Relaxed structures: WMoS2Te2

One point defect at a time was put into a sheet of WMoS2Te2: S vacancy (next to 2 Mo and 1 W); W vacancy; S-on-Te antisite (next to 2 Mo and 1 W). The perfect cell has 36 atoms. Its lattice was held, and the atoms relaxed.

A sheet of WMoS2Te2, relaxed in HSE06:
36
Lattice="9.9971 5.7733 0 -9.9971 5.7733 0 0 0 16.4197" pbc="T T F"
S -6.665 3.85 6.527
S -3.332 3.85 6.527
S 0 3.85 6.527
S 3.332 3.85 6.527
S 6.665 3.85 6.527
S -8.331 6.733 6.53
S -4.999 6.733 6.53
S -1.666 6.733 6.53
S 1.666 6.733 6.53
S 4.999 6.733 6.53
S 8.331 6.733 6.53
S 0 9.623 6.527
Mo 0 1.915 8.006
W -8.331 4.82 7.983
W -4.999 4.82 7.983
W -1.666 4.82 7.983
W 1.666 4.82 7.983
W 4.999 4.82 7.983
W 8.331 4.82 7.983
Mo -6.665 7.688 8.006
Mo -3.332 7.688 8.006
Mo 0 7.688 8.006
Mo 3.332 7.688 8.006
Mo 6.665 7.688 8.006
Te -1.666 0.965 9.88
Te 1.666 0.965 9.88
Te -3.332 3.845 9.872
Te 0 3.845 9.872
Te 3.332 3.845 9.872
Te -4.999 6.738 9.88
Te -1.666 6.738 9.88
Te 1.666 6.738 9.88
Te 4.999 6.738 9.88
Te -3.332 9.618 9.872
Te 0 9.618 9.872
Te 3.332 9.618 9.872

A neutral S vacancy (next to 2 Mo and 1 W) in a sheet of WMoS2Te2, 36-atom cell, relaxed in HSE06:
35
Lattice="9.9971 5.7733 0 -9.9971 5.7733 0 0 0 16.4197" pbc="T T F"
S -1.604 0.962 6.541
S 0.024 3.795 6.542
S 3.308 3.795 6.542
S -6.706 3.909 6.545
S -3.354 3.863 6.522
S 6.686 3.863 6.522
S -5.061 6.735 6.541
S -1.667 6.732 6.509
S 1.666 6.711 6.526
S 4.999 6.732 6.509
S 0.041 9.682 6.545
Mo 0.026 1.892 8.041
W -5.027 4.837 7.989
W -1.668 4.819 7.968
W 1.666 4.788 7.983
W 5.001 4.819 7.968
W 8.359 4.837 7.989
W -8.331 4.857 8.033
Mo -6.691 7.665 8.041
Mo -3.333 7.69 7.991
Mo 0 7.688 7.992
Mo 3.333 7.688 7.992
Mo 6.665 7.69 7.991
Te -1.661 0.979 9.885
Te 1.666 0.969 9.908
Te -3.334 3.846 9.852
Te -0.009 3.832 9.874
Te 3.341 3.832 9.874
Te -1.667 6.737 9.863
Te 1.666 6.734 9.858
Te 4.999 6.737 9.863
Te -5.003 6.753 9.885
Te -3.331 9.619 9.852
Te 0.014 9.613 9.88
Te 3.319 9.613 9.88

A neutral S vacancy (next to 2 Mo and 1 W) in a sheet of WMoS2Te2, 36-atom cell, relaxed in PBEsol:
35
Lattice="9.9472 5.7444 0 -9.9472 5.7444 0 0 0 16.4197" pbc="T T F"
S -1.597 0.959 6.531
S -3.337 3.843 6.513
S 0.022 3.773 6.532
S 3.293 3.773 6.532
S 6.653 3.843 6.513
S -6.674 3.888 6.535
S -5.035 6.704 6.531
S -1.658 6.699 6.496
S 1.658 6.678 6.515
S 4.974 6.699 6.496
S 0.042 9.633 6.535
Mo 0.022 1.886 8.039
W -8.289 4.827 8.03
W -5.002 4.812 7.982
W -1.657 4.795 7.963
W 1.658 4.762 7.977
W 4.973 4.795 7.963
W 8.317 4.812 7.982
Mo -6.653 7.63 8.039
Mo -3.315 7.65 7.984
Mo -0.003 7.653 7.984
Mo 3.319 7.653 7.984
Mo 6.631 7.65 7.984
Te -1.657 0.971 9.901
Te 1.658 0.964 9.924
Te -3.315 3.827 9.864
Te -0.007 3.818 9.889
Te 3.323 3.818 9.889
Te -4.974 6.715 9.901
Te -1.658 6.703 9.878
Te 1.658 6.702 9.871
Te 4.974 6.703 9.878
Te -3.316 9.571 9.864
Te 0.01 9.565 9.895
Te 3.306 9.565 9.895

A neutral S vacancy (next to 2 Mo and 1 W) in a sheet of WMoS2Te2, 36-atom cell, relaxed in r2SCAN:
35
Lattice="10.0982 5.8324 0 -10.0982 5.8324 0 0 0 16.4197" pbc="T T F"
S -1.622 0.967 6.537
S 0.023 3.839 6.542
S 3.343 3.839 6.542
S -3.388 3.907 6.523
S 6.754 3.907 6.523
S -6.774 3.953 6.545
S -5.11 6.8 6.537
S -1.684 6.796 6.506
S 1.683 6.775 6.523
S 5.05 6.796 6.506
S 0.042 9.785 6.545
Mo 0.021 1.912 8.037
W 1.683 4.838 7.98
W -8.415 4.9 8.031
W -5.078 4.888 7.986
W -1.685 4.87 7.966
W 5.051 4.87 7.966
W 8.444 4.888 7.986
Mo -6.753 7.745 8.037
Mo -3.366 7.767 7.989
Mo -0.001 7.766 7.99
Mo 3.367 7.766 7.99
Mo 6.732 7.767 7.989
Te -1.679 0.986 9.892
Te 1.683 0.976 9.903
Te -3.368 3.888 9.853
Te -0.008 3.875 9.876
Te 3.374 3.875 9.876
Te -5.053 6.818 9.892
Te -1.684 6.804 9.868
Te 1.683 6.8 9.863
Te 5.05 6.804 9.868
Te -3.364 9.72 9.853
Te 0.012 9.713 9.884
Te 3.354 9.713 9.884

A neutral W vacancy in a sheet of WMoS2Te2, 36-atom cell, relaxed in HSE06:
35
Lattice="9.9971 5.7733 0 -9.9971 5.7733 0 0 0 16.4197" pbc="T T F"
S 1.666 6.944 6.423
S -3.429 3.816 6.543
S -6.681 3.944 6.544
S -1.66 6.714 6.512
S 4.992 6.714 6.512
S -3.235 9.59 6.543
S 0.016 9.717 6.544
S 1.666 1.016 6.589
S -0.089 3.845 6.572
S 3.421 3.845 6.572
S -4.998 6.723 6.567
S 8.33 6.723 6.567
W -1.713 4.726 7.899
W 5.046 4.726 7.899
Mo 0.033 7.744 7.906
Mo 3.3 7.744 7.906
Mo -0.033 1.932 8.037
W -5.024 4.829 8.031
W 8.357 4.829 8.031
W -8.331 4.86 8.033
Mo -6.632 7.705 8.037
Mo -3.32 7.667 8.018
Mo 6.653 7.667 8.018
Te 1.666 6.524 9.732
Te -1.612 6.706 9.813
Te 4.944 6.706 9.813
Te 1.666 0.998 9.923
Te -3.335 3.829 9.894
Te -0.014 3.878 9.892
Te 3.346 3.878 9.892
Te -4.981 6.736 9.932
Te 8.313 6.736 9.932
Te -3.329 9.602 9.894
Te 0.02 9.575 9.899
Te 3.313 9.575 9.899

A neutral W vacancy in a sheet of WMoS2Te2, 36-atom cell, relaxed in PBEsol:
35
Lattice="9.9472 5.7444 0 -9.9472 5.7444 0 0 0 16.4197" pbc="T T F"
S -3.39 3.81 6.538
S -0.067 3.815 6.542
S 3.382 3.815 6.542
S -6.635 3.9 6.538
S -1.662 6.687 6.513
S 4.978 6.687 6.513
S 1.658 6.837 6.471
S -3.242 9.554 6.538
S 0.003 9.644 6.538
S 1.658 0.98 6.551
S -4.964 6.684 6.551
S 8.279 6.684 6.551
W -1.677 4.729 7.902
W 4.993 4.729 7.902
Mo 0.027 7.685 7.92
Mo 3.289 7.685 7.92
Mo -0.021 1.921 7.994
W -8.289 4.815 8.016
W -4.99 4.803 8.025
W 8.305 4.803 8.025
Mo -3.311 7.641 8.015
Mo 6.627 7.641 8.015
Mo -6.611 7.665 7.994
Te 1.658 6.545 9.798
Te -1.652 0.969 9.937
Te 1.658 0.98 9.914
Te -3.301 3.827 9.907
Te 6.617 3.827 9.907
Te 0.036 3.872 9.885
Te 3.28 3.872 9.885
Te -4.979 6.714 9.937
Te -1.624 6.682 9.852
Te 4.94 6.682 9.852
Te 0.012 9.527 9.913
Te 3.304 9.527 9.913

A neutral W vacancy in a sheet of WMoS2Te2, 36-atom cell, relaxed in r2SCAN:
35
Lattice="10.0982 5.8324 0 -10.0982 5.8324 0 0 0 16.4197" pbc="T T F"
S 1.683 6.992 6.433
S -3.455 3.865 6.549
S -1.673 6.775 6.515
S 5.039 6.775 6.515
S -3.277 9.697 6.549
S 1.683 1.019 6.579
S -0.1 3.875 6.552
S 3.466 3.875 6.552
S -6.743 3.981 6.55
S -5.039 6.784 6.564
S 8.405 6.784 6.564
S 0.011 9.814 6.55
W -1.721 4.78 7.896
W 5.087 4.78 7.896
Mo 0.039 7.82 7.907
Mo 3.328 7.82 7.907
Mo -0.04 1.952 8.018
W -8.415 4.91 8.029
W -5.07 4.879 8.03
W 8.436 4.879 8.03
Mo -3.351 7.747 8.02
Mo 6.717 7.747 8.02
Mo -6.692 7.784 8.018
Te 1.683 6.616 9.761
Te -1.628 6.774 9.824
Te 4.994 6.774 9.824
Te 1.683 1.011 9.913
Te -3.364 3.874 9.897
Te -0.002 3.92 9.893
Te 3.368 3.92 9.893
Te -5.034 6.807 9.936
Te 8.4 6.807 9.936
Te -3.368 9.707 9.897
Te 0.019 9.68 9.901
Te 3.347 9.68 9.901

A neutral S-on-Te antisite (next to 2 Mo and 1 W) in a sheet of WMoS2Te2, 36-atom cell, relaxed in HSE06:
36
Lattice="9.9971 5.7733 0 -9.9971 5.7733 0 0 0 16.4197" pbc="T T F"
S -8.331 6.731 6.428
S -6.661 3.852 6.539
S 0.003 3.854 6.538
S 3.33 3.854 6.538
S -4.996 6.73 6.541
S 8.328 6.73 6.541
S -0.004 9.625 6.539
S -3.321 3.844 6.551
S 6.653 3.844 6.551
S -1.665 6.733 6.566
S 1.666 6.746 6.556
S 4.998 6.733 6.566
Mo 0.052 1.885 7.985
W -4.994 4.819 7.994
W -1.659 4.813 8.012
W 1.666 4.824 7.994
W 4.991 4.813 8.012
W 8.327 4.819 7.994
W -8.331 4.878 7.968
Mo -6.716 7.659 7.985
Mo -3.341 7.686 8.034
Mo 0.003 7.699 8.035
Mo 3.329 7.699 8.035
Mo 6.674 7.686 8.034
S -8.331 6.729 9.472
Te -1.616 0.967 9.883
Te -3.334 3.846 9.897
Te 0.024 3.8 9.875
Te 3.308 3.8 9.875
Te -6.689 3.888 9.877
Te -5.049 6.74 9.883
Te -1.666 6.738 9.907
Te 1.666 6.735 9.906
Te 4.998 6.738 9.907
Te -3.331 9.619 9.897
Te 0.024 9.661 9.877

A neutral S-on-Te antisite (next to 2 Mo and 1 W) in a sheet of WMoS2Te2, 36-atom cell, relaxed in PBEsol:
36
Lattice="9.9472 5.7444 0 -9.9472 5.7444 0 0 0 16.4197" pbc="T T F"
S -8.289 6.698 6.419
S -6.628 3.831 6.529
S -3.304 3.824 6.543
S 0.002 3.835 6.527
S 3.314 3.835 6.527
S 6.619 3.824 6.543
S -4.97 6.696 6.53
S 1.658 6.714 6.546
S 8.286 6.696 6.53
S -0.004 9.576 6.529
S -1.657 6.7 6.555
S 4.973 6.7 6.555
Mo 0.049 1.879 7.981
W -4.97 4.794 7.989
W -1.649 4.789 8.008
W 1.658 4.798 7.989
W 4.965 4.789 8.008
W 8.286 4.794 7.989
W -8.289 4.85 7.965
Mo -6.681 7.623 7.981
Mo -3.324 7.647 8.029
Mo 6.64 7.647 8.029
Mo 0.001 7.662 8.03
Mo 3.315 7.662 8.03
S -8.289 6.696 9.481
Te -1.609 0.961 9.899
Te -3.318 3.828 9.911
Te 0.023 3.783 9.89
Te 3.292 3.783 9.89
Te -6.655 3.868 9.892
Te -5.023 6.706 9.899
Te -1.658 6.704 9.923
Te 1.658 6.7 9.92
Te 4.973 6.704 9.923
Te -3.313 9.572 9.911
Te 0.024 9.613 9.892

A neutral S-on-Te antisite (next to 2 Mo and 1 W) in a sheet of WMoS2Te2, 36-atom cell, relaxed in r2SCAN:
36
Lattice="10.0982 5.8324 0 -10.0982 5.8324 0 0 0 16.4197" pbc="T T F"
S -8.415 6.795 6.417
S -6.729 3.896 6.539
S 0.002 3.898 6.539
S 3.364 3.898 6.539
S -5.047 6.794 6.537
S 8.413 6.794 6.537
S -0.004 9.728 6.539
S -3.355 3.889 6.553
S 6.721 3.889 6.553
S -1.682 6.798 6.564
S 1.683 6.81 6.554
S 5.048 6.798 6.564
Mo 0.054 1.902 7.981
W -8.415 4.931 7.964
W -5.046 4.87 7.992
W -1.675 4.864 8.011
W 1.683 4.873 7.993
W 5.041 4.864 8.011
W 8.412 4.87 7.992
Mo -6.786 7.735 7.981
Mo -3.375 7.763 8.033
Mo 0.002 7.777 8.034
Mo 3.364 7.777 8.034
Mo 6.741 7.763 8.033
S -8.415 6.794 9.469
Te -1.631 0.974 9.89
Te 0.024 3.84 9.877
Te 3.342 3.84 9.877
Te -6.758 3.932 9.879
Te -3.368 3.888 9.898
Te -5.101 6.807 9.89
Te -1.683 6.804 9.914
Te 1.683 6.801 9.912
Te 5.049 6.804 9.914
Te -3.364 9.721 9.898
Te 0.025 9.764 9.879
